Relaxed structures: CsPbBr3

A uniaxial stress strained CsPbBr3 along [100]. Positive strain is tensile. The atoms and the rest of the lattice relaxed, so that the only stress is the imposed one.

CsPbBr3 (Pnma), -2.4% uniaxial strain along [100], relaxed in r2SCAN (our DFT code):
{"group": "Pnma", "cell": {"a": 9.615, "b": 4.655, "c": 17.052}, "sites": [["Br", "4c", 0.0292, 0.75, 0.3872], ["Br", "4c", 0.1639, 0.75, 0.9991], ["Br", "4c", 0.1974, 0.25, 0.2103], ["Cs", "4c", 0.09, 0.25, 0.8285], ["Pb", "4c", 0.1636, 0.75, 0.5619]]}

CsPbBr3 (Pnma), -2.4% uniaxial strain along [100], relaxed in PBEsol (our DFT code):
{"group": "Pnma", "cell": {"a": 9.455, "b": 4.592, "c": 16.774}, "sites": [["Br", "4c", 0.0308, 0.75, 0.3877], ["Br", "4c", 0.1607, 0.75, 0.9988], ["Br", "4c", 0.1966, 0.25, 0.2127], ["Cs", "4c", 0.0883, 0.25, 0.8278], ["Pb", "4c", 0.1643, 0.75, 0.5615]]}

CsPbBr3 (Pnma), -2.4% uniaxial strain along [100], relaxed in LDA (CP2K):
{"group": "Pnma", "cell": {"a": 9.207, "b": 4.52, "c": 16.326}, "sites": [["Br", "4c", 0.0328, 0.75, 0.3837], ["Br", "4c", 0.1583, 0.75, 0.9986], ["Br", "4c", 0.1955, 0.25, 0.2148], ["Cs", "4c", 0.088, 0.25, 0.8288], ["Pb", "4c", 0.1626, 0.75, 0.5624]]}

CsPbBr3 (Pnma), -1.2% uniaxial strain along [100], relaxed in r2SCAN (our DFT code):
{"group": "Pnma", "cell": {"a": 9.734, "b": 4.632, "c": 16.998}, "sites": [["Br", "4c", 0.0286, 0.75, 0.3874], ["Br", "4c", 0.1641, 0.75, 0.9992], ["Br", "4c", 0.198, 0.25, 0.2105], ["Cs", "4c", 0.089, 0.25, 0.8284], ["Pb", "4c", 0.1636, 0.75, 0.5619]]}

CsPbBr3 (Pnma), -1.2% uniaxial strain along [100], relaxed in PBEsol (our DFT code):
{"group": "Pnma", "cell": {"a": 9.571, "b": 4.569, "c": 16.716}, "sites": [["Br", "4c", 0.0302, 0.75, 0.3877], ["Br", "4c", 0.161, 0.75, 0.9988], ["Br", "4c", 0.1972, 0.25, 0.2129], ["Cs", "4c", 0.0873, 0.25, 0.8278], ["Pb", "4c", 0.1642, 0.75, 0.5615]]}

CsPbBr3 (Pnma), -1.2% uniaxial strain along [100], relaxed in LDA (CP2K):
{"group": "Pnma", "cell": {"a": 9.321, "b": 4.492, "c": 16.284}, "sites": [["Br", "4c", 0.033, 0.75, 0.3838], ["Br", "4c", 0.1582, 0.75, 0.9991], ["Br", "4c", 0.1955, 0.25, 0.2149], ["Cs", "4c", 0.0878, 0.25, 0.8288], ["Pb", "4c", 0.1626, 0.75, 0.5625]]}

CsPbBr3 (Pnma), +1.2% uniaxial strain along [100], relaxed in r2SCAN (our DFT code):
{"group": "Pnma", "cell": {"a": 9.97, "b": 4.593, "c": 16.88}, "sites": [["Br", "4c", 0.0265, 0.75, 0.3877], ["Br", "4c", 0.1645, 0.75, 0.999], ["Br", "4c", 0.2005, 0.25, 0.2113], ["Cs", "4c", 0.0852, 0.25, 0.8281], ["Pb", "4c", 0.1638, 0.75, 0.5617]]}

CsPbBr3 (Pnma), +1.2% uniaxial strain along [100], relaxed in PBEsol (our DFT code):
{"group": "Pnma", "cell": {"a": 9.803, "b": 4.529, "c": 16.602}, "sites": [["Br", "4c", 0.0277, 0.75, 0.388], ["Br", "4c", 0.1613, 0.75, 0.9984], ["Br", "4c", 0.1995, 0.25, 0.2135], ["Cs", "4c", 0.0837, 0.25, 0.8274], ["Pb", "4c", 0.1646, 0.75, 0.5612]]}

CsPbBr3 (Pnma), +1.2% uniaxial strain along [100], relaxed in LDA (CP2K):
{"group": "Pnma", "cell": {"a": 9.547, "b": 4.441, "c": 16.194}, "sites": [["Br", "4c", 0.0326, 0.75, 0.3841], ["Br", "4c", 0.1582, 0.75, 0.9997], ["Br", "4c", 0.1967, 0.25, 0.2153], ["Cs", "4c", 0.0861, 0.25, 0.8288], ["Pb", "4c", 0.1626, 0.75, 0.5627]]}

CsPbBr3 (Pnma), +2.4% uniaxial strain along [100], relaxed in r2SCAN (our DFT code):
{"group": "Pnma", "cell": {"a": 10.088, "b": 4.576, "c": 16.82}, "sites": [["Br", "4c", 0.0249, 0.75, 0.388], ["Br", "4c", 0.1647, 0.75, 0.9986], ["Br", "4c", 0.2023, 0.25, 0.2118], ["Cs", "4c", 0.0823, 0.25, 0.8279], ["Pb", "4c", 0.164, 0.75, 0.5614]]}

CsPbBr3 (Pnma), +2.4% uniaxial strain along [100], relaxed in PBEsol (our DFT code):
{"group": "Pnma", "cell": {"a": 9.92, "b": 4.512, "c": 16.539}, "sites": [["Br", "4c", 0.026, 0.75, 0.3882], ["Br", "4c", 0.1615, 0.75, 0.9981], ["Br", "4c", 0.2014, 0.25, 0.2141], ["Cs", "4c", 0.0806, 0.25, 0.8271], ["Pb", "4c", 0.1649, 0.75, 0.5609]]}

CsPbBr3 (Pnma), +2.4% uniaxial strain along [100], relaxed in LDA (CP2K):
{"group": "Pnma", "cell": {"a": 9.66, "b": 4.419, "c": 16.145}, "sites": [["Br", "4c", 0.0318, 0.75, 0.3843], ["Br", "4c", 0.1584, 0.75, 0.9997], ["Br", "4c", 0.1978, 0.25, 0.2157], ["Cs", "4c", 0.0844, 0.25, 0.8286], ["Pb", "4c", 0.1627, 0.75, 0.5626]]}

CsPbBr3 (Pnma), +2.4% uniaxial strain along [100], other dimensions held, relaxed in r2SCAN (our DFT code):
{"group": "Pnma", "cell": {"a": 10.088, "b": 4.612, "c": 16.942}, "sites": [["Br", "4c", 0.0238, 0.75, 0.3888], ["Br", "4c", 0.1655, 0.75, 0.9987], ["Br", "4c", 0.2026, 0.25, 0.2109], ["Cs", "4c", 0.0828, 0.25, 0.8278], ["Pb", "4c", 0.1643, 0.75, 0.5612]]}

CsPbBr3 (Pnma), +2.4% uniaxial strain along [100], other dimensions held, relaxed in PBEsol (our DFT code):
{"group": "Pnma", "cell": {"a": 9.92, "b": 4.548, "c": 16.661}, "sites": [["Br", "4c", 0.0248, 0.75, 0.3891], ["Br", "4c", 0.1623, 0.75, 0.9981], ["Br", "4c", 0.202, 0.25, 0.2131], ["Cs", "4c", 0.0808, 0.25, 0.8268], ["Pb", "4c", 0.1652, 0.75, 0.5605]]}

CsPbBr3 (Pnma), +2.4% uniaxial strain along [100], other dimensions held, relaxed in LDA (CP2K):
{"group": "Pnma", "cell": {"a": 9.66, "b": 4.465, "c": 16.242}, "sites": [["Br", "4c", 0.0302, 0.75, 0.3852], ["Br", "4c", 0.1592, 0.75, 0.9997], ["Br", "4c", 0.1981, 0.25, 0.2151], ["Cs", "4c", 0.0848, 0.25, 0.8285], ["Pb", "4c", 0.1633, 0.75, 0.5624]]}
